Monoclinic Ge7Se6Te from first principles

The starting structure is that of GeSe (Fm-3m), with 1/7 of the Se replaced by Te in one ordered arrangement.

Method
VASP relaxed the cell in r2SCAN, with PBE PAW potentials (Ge_d, Se, Te), a 500 eV cutoff, Gaussian smearing of 0.02 eV. That geometry also served for the hybrid PBE0 (VASP). A copy was also relaxed with PBEsol (GPAW).

Computing times, on virtual CPUs of a shared AMD EPYC server
Method | k-points | One run
r2SCAN (VASP) | 7×7×3 | not given
r2SCAN (GPAW) | 7×7×3 | 9.2 min on 8 CPUs
PBEsol (GPAW) | 7×7×3 | 3.8 min on 6 CPUs
LAK (VASP) | 7×7×3 | not given
PBE0 (VASP) | 4×4×2 | not given
One run is the wall time to compute the 14-atom cell from scratch, at fixed geometry with those k-points, plus any analysis of its bands, orbitals and charges, which differs between methods.

A machine-learned potential finds that this structure, once disturbed, distorts and gains at least 25 meV per atom. Spin-orbit coupling is left out of the properties listed below, though the crystal holds Te.

Structure
The crystal is monoclinic, C2/m (No. 12), with a = 17.519 Å, b = 4.012 Å, c = 9.810 Å, β = 112.0°. Its sites are Ge 4i (0.2907, 0, 0.359), 4i (0.8541, 0, 0.073), 2c (0, 0, 1/2), 4i (0.5793, 0, 0.226); Se 4i (0.1442, 0, 0.437), 4i (0.7112, 0, 0.142), 4i (0.4267, 0, 0.287); Te 2a (0, 0, 0).

Properties
Property | r2SCAN | PBE0 | PBEsol
Band gap (eV) | 0.09 | 0.81 | 0.00
Formation energy (eV/atom) | −0.112 | n/a | −0.223
Volume per atom (Å³) | 22.83 | n/a | 22.01

The r2SCAN gap is so narrow that the bands may be crossed or inverted. LAK in the program VASP disagrees on the volume per atom, giving 26.07 Å³.

Stability
The polar vibrations of monochalcogenides of Ge, Sn or Pb are sensitive to the pseudopotential, the basis and, with a narrow gap or none, the k-mesh. Under one functional, two programs can differ on them by tens of cm⁻¹, and even on whether the cell is stable, so a difference between methods needn't come from the functional. At 0 K, local-orbital LDA in the program CP2K finds it unstable, with imaginary vibration at the zone centre (down to 94i cm⁻¹).